Relaxed structures: SiO2

A uniaxial stress strained SiO2 along [001]. Positive strain is tensile. The atoms and the rest of the lattice relaxed, so that the only stress is the imposed one.

SiO2 (Pna21), -0.8% uniaxial strain along [001], relaxed in PBEsol:
{"group": "Pna2_1", "cell": {"a": 5.098, "b": 7.036, "c": 4.999}, "sites": [["O", "4a", 0.0146, 0.5556, 0.3073], ["O", "4a", 0.1677, 0.2046, 0.4431], ["Si", "4a", 0.0394, 0.6254, 0.9996]]}

SiO2 (Pna21), +0.8% uniaxial strain along [001], relaxed in PBEsol:
{"group": "Pna2_1", "cell": {"a": 5.088, "b": 7.048, "c": 5.079}, "sites": [["O", "4a", 0.0136, 0.5498, 0.3001], ["O", "4a", 0.1646, 0.2032, 0.45], ["Si", "4a", 0.0406, 0.6247, 0.9999]]}

SiO2 (Pna21), +1.6% uniaxial strain along [001], relaxed in PBEsol:
{"group": "Pna2_1", "cell": {"a": 5.078, "b": 7.05, "c": 5.12}, "sites": [["O", "4a", 0.0131, 0.5464, 0.2961], ["O", "4a", 0.1615, 0.2018, 0.4539], ["Si", "4a", 0.0419, 0.6244, 0]]}

SiO2 (Pna21), +1.6% uniaxial strain along [001], other dimensions held, relaxed in PBEsol:
{"group": "Pna2_1", "cell": {"a": 5.092, "b": 7.042, "c": 5.12}, "sites": [["O", "4a", 0.0129, 0.547, 0.2966], ["O", "4a", 0.1641, 0.2028, 0.4534], ["Si", "4a", 0.0408, 0.6245, 0]]}
